Relaxed structures: Fe2AsCl

A uniaxial stress strained a sheet of Fe2AsCl along a shortest lattice vector. Positive strain is tensile. The atoms and the rest of the lattice relaxed, so that the only stress is the imposed one.

A sheet of Fe2AsCl, spin-polarized, relaxed in PBEsol (VASP):
4
Lattice="3.3939 0 0 0 3.3939 0 0 0 16.3959" pbc="T T F"
Cl 1.697 1.697 6.493
Fe 1.697 0 8.196
Fe 0 1.697 8.196
As 0 0 9.909

A sheet of Fe2AsCl, -1.6% uniaxial strain along a shortest lattice vector, spin-polarized, relaxed in PBEsol (VASP):
4
Lattice="3.3397 0 0 0 3.4568 0 0 0 16.3959" pbc="T T F"
Cl 1.67 1.728 6.496
Fe 1.67 0 8.173
Fe 0 1.728 8.219
As 0 0 9.905

A sheet of Fe2AsCl, -0.8% uniaxial strain along a shortest lattice vector, spin-polarized, relaxed in PBEsol (VASP):
4
Lattice="3.3668 0 0 0 3.4261 0 0 0 16.3959" pbc="T T F"
Cl 1.683 1.713 6.494
Fe 1.683 0 8.183
Fe 0 1.713 8.209
As 0 0 9.908

A sheet of Fe2AsCl, +0.8% uniaxial strain along a shortest lattice vector, spin-polarized, relaxed in PBEsol (VASP):
4
Lattice="3.4211 0 0 0 3.3634 0 0 0 16.3959" pbc="T T F"
Cl 1.711 1.682 6.493
Fe 1.711 0 8.208
Fe 0 1.682 8.184
As 0 0 9.909

A sheet of Fe2AsCl, +1.6% uniaxial strain along a shortest lattice vector, spin-polarized, relaxed in PBEsol (VASP):
4
Lattice="3.4483 0 0 0 3.3361 0 0 0 16.3959" pbc="T T F"
Cl 1.724 1.668 6.493
Fe 1.724 0 8.218
Fe 0 1.668 8.174
As 0 0 9.908

A sheet of Fe2AsCl, +1.6% uniaxial strain along a shortest lattice vector, other dimensions held, spin-polarized, relaxed in PBEsol (VASP):
4
Lattice="3.4483 0 0 0 3.394 0 0 0 16.3959" pbc="T T F"
Cl 1.724 1.697 6.505
Fe 1.724 0 8.208
Fe 0 1.697 8.185
As 0 0 9.896
